Relaxed structures: Ta3Ge2Si4

Films of Ta3Ge2Si4 with (001) faces were cut to different thicknesses. Each has the bulk's composition, and bare surfaces. Indices refer to the conventional cell of the ordered crystal (C222). On the hexagonal axes of the simpler crystal in which Si and Ge aren't told apart, (001) is of the type {0001}. The in-plane lattice was held at the bulk's, and all atoms relaxed.

The (001) surface of Ta3Ge2Si4 (C222), 6.6 Å film, relaxed in PBEsol (Quantum ESPRESSO):
9
Lattice="4.8247 0 0 -2.4006 4.1715 0 0 0 17.4916" pbc="T T F"
Si 3.548 0.783 6.423
Si -1.124 3.388 6.423
Ta 1.212 2.086 6.596
Ge 1.157 0.666 8.746
Ta -1.2 2.086 8.746
Ge 1.268 3.506 8.746
Ta 2.412 0 10.895
Si -0.036 1.497 11.068
Si 2.46 2.675 11.068

The (001) surface of Ta3Ge2Si4 (C222), 13.2 Å film, relaxed in PBEsol (Quantum ESPRESSO):
18
Lattice="4.8247 0 0 -2.4006 4.1715 0 0 0 24.1121" pbc="T T F"
Si 3.58 0.819 6.396
Si -1.156 3.353 6.396
Ta 1.212 2.086 6.585
Ge 1.169 0.665 8.711
Ge 1.256 3.507 8.711
Ta -1.2 2.086 8.773
Ta 2.412 0 10.979
Si -0.009 1.342 10.968
Si 2.433 2.829 10.968
Si 3.669 0.682 13.144
Ta 1.212 2.086 13.133
Si -1.245 3.489 13.144
Ta -1.2 2.086 15.339
Ge 1.162 0.677 15.401
Ge 1.262 3.495 15.401
Ta 2.412 0 17.527
Si -0.083 1.487 17.716
Si 2.507 2.684 17.716

The (001) surface of Ta3Ge2Si4 (C222), 19.9 Å film, relaxed in PBEsol (Quantum ESPRESSO):
27
Lattice="4.8247 0 0 -2.4006 4.1715 0 0 0 30.7326" pbc="T T F"
Si 3.582 0.823 6.394
Si -1.158 3.348 6.394
Ta 1.212 2.086 6.59
Ge 1.169 0.663 8.712
Ge 1.255 3.509 8.712
Ta -1.2 2.086 8.777
Ta 2.412 0 10.985
Si -0.005 1.342 10.962
Si 2.429 2.83 10.962
Si 3.686 0.694 13.134
Ta 1.212 2.086 13.128
Si -1.262 3.477 13.134
Ge 1.177 0.677 15.366
Ta -1.2 2.086 15.366
Ge 1.247 3.494 15.366
Ta 2.412 0 17.604
Si -0.028 1.333 17.599
Si 2.453 2.838 17.599
Ta 1.212 2.086 19.748
Si 3.667 0.678 19.771
Si -1.243 3.493 19.771
Ge 1.161 0.678 22.02
Ta -1.2 2.086 21.956
Ge 1.263 3.494 22.02
Ta 2.412 0 24.142
Si -0.087 1.488 24.338
Si 2.512 2.683 24.338
